Trigonal Cu4C4N4SeS3 from first principles

This crystal was modelled from CuCNS (R3m) by replacing 25% of the S by Se in an ordered pattern.

Structure relaxed by HSE06 in our DFT code. Also run on that structure: G0W0@PBEsol (VASP). Relaxed separately: r2SCAN (our DFT code).

Computing times, on virtual CPUs of a shared AMD EPYC server
Method | k-points | One run
HSE06 (our DFT code) | 4×4×4 | 2.4 min on 4 CPUs
r2SCAN (our DFT code) | 4×4×4 | 54 s on 1 CPU
TPSS (VASP) | 4×4×4 | not given
HISS+SOC (our DFT code) | 3×3×3 | 6.2 min on 6 CPUs
G0W0@PBEsol (VASP) | 2×2×2 | not given
evGW@r2SCAN (VASP) | 2×2×2 | not given
One run is the wall time to compute the 16-atom cell from scratch, at fixed geometry with those k-points, plus any analysis of its bands, orbitals and charges, which differs between methods. Semilocal runs correct the energies, forces and stresses of HISS+SOC (our DFT code) for a coarse k-mesh, and a single run's time leaves them out.

The G0W0@PBEsol gap is rough, as its basis and k-mesh aren't fully converged. The formation energy's elemental references include diamond-cubic C and the S8 molecule.

The crystal is trigonal (R3m). Its primitive cell in fractional coordinates:
a, b, c = 7.145, 7.145, 7.145 Å; α, β, γ = 112.97°, 67.03°, 112.97°
C 0.8168 0.6832 0.3168
C 0.8165 0.1896 0.8104
C 0.3104 0.6835 0.8104
C 0.3104 0.1896 0.3165
N 0.8866 0.6134 0.3866
N 0.8918 0.1222 0.8778
N 0.3778 0.6082 0.8778
N 0.3778 0.1222 0.3918
Se 0.7068 0.7932 0.2068
S 0.7128 0.2889 0.7111
S 0.2111 0.7872 0.7111
S 0.2111 0.2889 0.2128
Cu 0.0152 0.0087 0.9913
Cu 0.0032 0.4968 0.5032
Cu 0.4913 0.0087 0.5152
Cu 0.4913 0.4848 0.9913

At 0 K, the machine-learned potential PET-OMat-S finds no imaginary vibration at the zone centre. In HSE06 it is unstable against its elements.

Method | Band gap (eV) | Formation energy (eV/atom) | Volume per atom (Å³) | Harmonic-mean electron mass (m_e)
HSE06 | 3.40 | 0.133 | 18.55 | 0.501
G0W0@PBEsol | 3.01 | n/a | n/a | n/a
r2SCAN | 2.30 | 0.131 | 17.57 | 2.179

In HSE06 the gap is indirect. evGW@r2SCAN tends to overestimate gaps. The self-consistent evGW@r2SCAN in the program VASP gives a band gap of 3.61 eV.